Relaxed structures: CaCo2Si2

The outermost plane of Co on both faces of a (100) film of CaCo2Si2 was replaced by Ni, Zn or Pd. The film has 25 atoms in its cell. They relaxed, at the in-plane lattice that an earlier step gave it.

A (100) film of CaCo2Si2, about 10 Å thick, relaxed in PBEsol:
25
Lattice="9.8116 0 0 0 3.845 0 0 0 20.6905" pbc="T T F"
Si 1.297 1.923 6.422
Ca 4.906 1.923 6.393
Si 8.514 1.923 6.422
Co 2.381 0 6.668
Co 7.431 0 6.668
Ca 0 0 8.355
Co 2.468 1.923 8.42
Co 7.343 1.923 8.42
Si 3.643 0 8.451
Si 6.169 0 8.451
Co 2.451 0 10.345
Co 7.361 0 10.345
Si 1.308 1.923 10.345
Ca 4.906 1.923 10.345
Si 8.504 1.923 10.345
Si 3.643 0 12.24
Si 6.169 0 12.24
Ca 0 0 12.336
Co 2.468 1.923 12.271
Co 7.343 1.923 12.271
Co 2.381 0 14.022
Co 7.431 0 14.022
Si 1.297 1.923 14.269
Ca 4.906 1.923 14.297
Si 8.514 1.923 14.269

A (100) film of CaCo2Si2, about 10 Å thick, relaxed in r2SCAN:
25
Lattice="9.8116 0 0 0 3.845 0 0 0 20.6905" pbc="T T F"
Ca 4.906 1.923 6.343
Si 1.306 1.923 6.382
Si 8.506 1.923 6.382
Co 2.387 0 6.635
Co 7.424 0 6.635
Ca 0 0 8.338
Si 3.633 0 8.429
Si 6.179 0 8.429
Co 2.462 1.923 8.403
Co 7.349 1.923 8.403
Co 2.46 0 10.345
Co 7.351 0 10.345
Si 1.324 1.923 10.345
Ca 4.906 1.923 10.345
Si 8.487 1.923 10.345
Si 3.633 0 12.262
Si 6.179 0 12.262
Co 2.462 1.923 12.288
Co 7.349 1.923 12.288
Ca 0 0 12.352
Co 2.387 0 14.055
Co 7.424 0 14.055
Si 1.306 1.923 14.308
Ca 4.906 1.923 14.347
Si 8.506 1.923 14.308

A (100) film of CaCo2Si2, about 10 Å thick, with Ni for the outermost Co, relaxed in PBEsol:
25
Lattice="9.8116 0 0 0 3.845 0 0 0 20.9053" pbc="T T F"
Si 1.277 1.923 6.505
Si 8.535 1.923 6.505
Ca 4.906 1.923 6.558
Ni 2.336 0 6.806
Ni 7.476 0 6.806
Ca 0 0 8.483
Co 2.471 1.923 8.513
Co 7.341 1.923 8.513
Si 3.65 0 8.576
Si 6.161 0 8.576
Co 2.448 0 10.453
Co 7.363 0 10.453
Si 1.306 1.923 10.453
Ca 4.906 1.923 10.453
Si 8.505 1.923 10.453
Si 3.65 0 12.329
Si 6.161 0 12.329
Ca 0 0 12.422
Co 2.471 1.923 12.392
Co 7.341 1.923 12.392
Ni 2.336 0 14.099
Ni 7.476 0 14.099
Ca 4.906 1.923 14.347
Si 1.277 1.923 14.401
Si 8.535 1.923 14.401

A (100) film of CaCo2Si2, about 10 Å thick, with Ni for the outermost Co, relaxed in r2SCAN:
25
Lattice="9.8116 0 0 0 3.845 0 0 0 20.9053" pbc="T T F"
Si 1.295 1.923 6.458
Ca 4.906 1.923 6.502
Si 8.516 1.923 6.458
Ni 2.341 0 6.778
Ni 7.471 0 6.778
Ca 0 0 8.459
Co 2.469 1.923 8.497
Co 7.342 1.923 8.497
Si 3.642 0 8.557
Si 6.17 0 8.557
Co 2.457 0 10.453
Co 7.354 0 10.453
Si 1.32 1.923 10.453
Ca 4.906 1.923 10.453
Si 8.492 1.923 10.453
Si 3.642 0 12.348
Si 6.17 0 12.348
Ca 0 0 12.446
Co 2.469 1.923 12.408
Co 7.342 1.923 12.408
Ni 2.341 0 14.127
Ni 7.471 0 14.127
Si 1.295 1.923 14.447
Ca 4.906 1.923 14.404
Si 8.516 1.923 14.447

A (100) film of CaCo2Si2, about 10 Å thick, with Zn for the outermost Co, relaxed in PBEsol:
25
Lattice="9.8116 0 0 0 3.845 0 0 0 20.9053" pbc="T T F"
Ca 4.906 1.923 6.414
Zn 2.495 0 6.483
Zn 7.317 0 6.483
Si 1.173 1.923 6.548
Si 8.639 1.923 6.548
Co 2.437 1.923 8.502
Co 7.375 1.923 8.502
Ca 0 0 8.551
Si 3.66 0 8.551
Si 6.152 0 8.551
Co 2.465 0 10.453
Co 7.347 0 10.453
Si 1.332 1.923 10.453
Ca 4.906 1.923 10.453
Si 8.479 1.923 10.453
Ca 0 0 12.354
Si 3.66 0 12.354
Si 6.152 0 12.354
Co 2.437 1.923 12.404
Co 7.375 1.923 12.404
Zn 2.495 0 14.422
Zn 7.317 0 14.422
Si 1.173 1.923 14.357
Si 8.639 1.923 14.357
Ca 4.906 1.923 14.491

A (100) film of CaCo2Si2, about 10 Å thick, with Zn for the outermost Co, relaxed in r2SCAN:
25
Lattice="9.8116 0 0 0 3.845 0 0 0 20.9053" pbc="T T F"
Ca 4.906 1.923 6.34
Zn 2.489 0 6.466
Zn 7.323 0 6.466
Si 1.171 1.923 6.514
Si 8.641 1.923 6.514
Ca 0 0 8.538
Si 3.657 0 8.53
Si 6.154 0 8.53
Co 2.433 1.923 8.49
Co 7.378 1.923 8.49
Co 2.477 0 10.453
Co 7.334 0 10.453
Si 1.351 1.923 10.453
Ca 4.906 1.923 10.453
Si 8.46 1.923 10.453
Ca 0 0 12.368
Si 3.657 0 12.376
Si 6.154 0 12.376
Co 2.433 1.923 12.415
Co 7.378 1.923 12.415
Zn 2.489 0 14.439
Zn 7.323 0 14.439
Si 1.171 1.923 14.392
Si 8.641 1.923 14.392
Ca 4.906 1.923 14.565

A (100) film of CaCo2Si2, about 10 Å thick, with Pd for the outermost Co, relaxed in PBEsol:
25
Lattice="9.8116 0 0 0 3.845 0 0 0 20.9053" pbc="T T F"
Si 1.187 1.923 6.451
Ca 4.906 1.923 6.516
Si 8.625 1.923 6.451
Pd 2.433 0 6.612
Pd 7.378 0 6.612
Ca 0 0 8.522
Co 2.461 1.923 8.495
Co 7.35 1.923 8.495
Si 3.666 0 8.601
Si 6.146 0 8.601
Co 2.441 0 10.453
Co 7.371 0 10.453
Si 1.313 1.923 10.453
Ca 4.906 1.923 10.453
Si 8.499 1.923 10.453
Si 3.666 0 12.304
Si 6.146 0 12.304
Ca 0 0 12.383
Co 2.461 1.923 12.41
Co 7.35 1.923 12.41
Pd 2.433 0 14.294
Pd 7.378 0 14.294
Ca 4.906 1.923 14.389
Si 1.187 1.923 14.455
Si 8.625 1.923 14.455

A (100) film of CaCo2Si2, about 10 Å thick, with Pd for the outermost Co, relaxed in r2SCAN:
25
Lattice="9.8116 0 0 0 3.845 0 0 0 20.9053" pbc="T T F"
Si 1.184 1.923 6.403
Si 8.627 1.923 6.403
Ca 4.906 1.923 6.466
Pd 2.435 0 6.583
Pd 7.377 0 6.583
Ca 0 0 8.508
Co 2.462 1.923 8.478
Co 7.35 1.923 8.478
Si 3.662 0 8.583
Si 6.15 0 8.583
Co 2.451 0 10.453
Co 7.36 0 10.453
Si 1.33 1.923 10.453
Ca 4.906 1.923 10.453
Si 8.481 1.923 10.453
Si 3.662 0 12.322
Si 6.15 0 12.322
Ca 0 0 12.398
Co 2.462 1.923 12.427
Co 7.35 1.923 12.427
Pd 2.435 0 14.322
Pd 7.377 0 14.322
Ca 4.906 1.923 14.439
Si 1.184 1.923 14.503
Si 8.627 1.923 14.503
